Relaxed structures: LuAgO2

In LuAgO2, every Lu atom was replaced by Sc, In or La. Each began in the structure of LuAgO2, and the atoms and the lattice relaxed within its symmetry.

LuAgO2 (R-3m), relaxed in LDA (GPAW):
{"group": "R-3m", "cell": {"a": 3.356, "c": 18.268}, "sites": [["Ag", "3a", 0, 0, 0], ["Lu", "3b", 0, 0, 0.5], ["O", "6c", 0, 0, 0.1101]]}

LuAgO2 (R-3m), relaxed in PBE (CP2K):
{"group": "R-3m", "cell": {"a": 3.439, "c": 18.895}, "sites": [["Ag", "3a", 0, 0, 0], ["Lu", "3b", 0, 0, 0.5], ["O", "6c", 0, 0, 0.1112]]}

ScAgO2 (R-3m), relaxed in PBEsol (VASP):
{"group": "R-3m", "cell": {"a": 3.196, "c": 18.418}, "sites": [["Ag", "3a", 0, 0, 0], ["O", "6c", 0, 0, 0.1113], ["Sc", "3b", 0, 0, 0.5]]}

ScAgO2 (R-3m), relaxed in PBE (CP2K):
{"group": "R-3m", "cell": {"a": 3.235, "c": 18.785}, "sites": [["Ag", "3a", 0, 0, 0], ["O", "6c", 0, 0, 0.1121], ["Sc", "3b", 0, 0, 0.5]]}

InAgO2 (R-3m), relaxed in PBE (CP2K):
{"group": "R-3m", "cell": {"a": 3.353, "c": 19.205}, "sites": [["Ag", "3a", 0, 0, 0], ["In", "3b", 0, 0, 0.5], ["O", "6c", 0, 0, 0.1102]]}

LaAgO2 (R-3m), relaxed in LDA (GPAW):
{"group": "R-3m", "cell": {"a": 3.776, "c": 17.908}, "sites": [["Ag", "3a", 0, 0, 0], ["La", "3b", 0, 0, 0.5], ["O", "6c", 0, 0, 0.1106]]}

LaAgO2 (R-3m), relaxed in PBE (CP2K):
{"group": "R-3m", "cell": {"a": 3.853, "c": 18.679}, "sites": [["Ag", "3a", 0, 0, 0], ["La", "3b", 0, 0, 0.5], ["O", "6c", 0, 0, 0.111]]}

InAgO2 (R-3m), held on the lattice of LuAgO2, relaxed in PBEsol (VASP):
{"group": "R-3m", "cell": {"a": 3.397, "c": 18.498}, "sites": [["Ag", "3a", 0, 0, 0], ["In", "3b", 0, 0, 0.5], ["O", "6c", 0, 0, 0.1113]]}

InAgO2 (R-3m), held on the lattice of LuAgO2, relaxed in r2SCAN (VASP):
{"group": "R-3m", "cell": {"a": 3.412, "c": 18.705}, "sites": [["Ag", "3a", 0, 0, 0], ["In", "3b", 0, 0, 0.5], ["O", "6c", 0, 0, 0.1117]]}

InAgO2 (R-3m), held on the lattice of LuAgO2, relaxed in PBE (CP2K):
{"group": "R-3m", "cell": {"a": 3.439, "c": 18.897}, "sites": [["Ag", "3a", 0, 0, 0], ["In", "3b", 0, 0, 0.5], ["O", "6c", 0, 0, 0.1116]]}
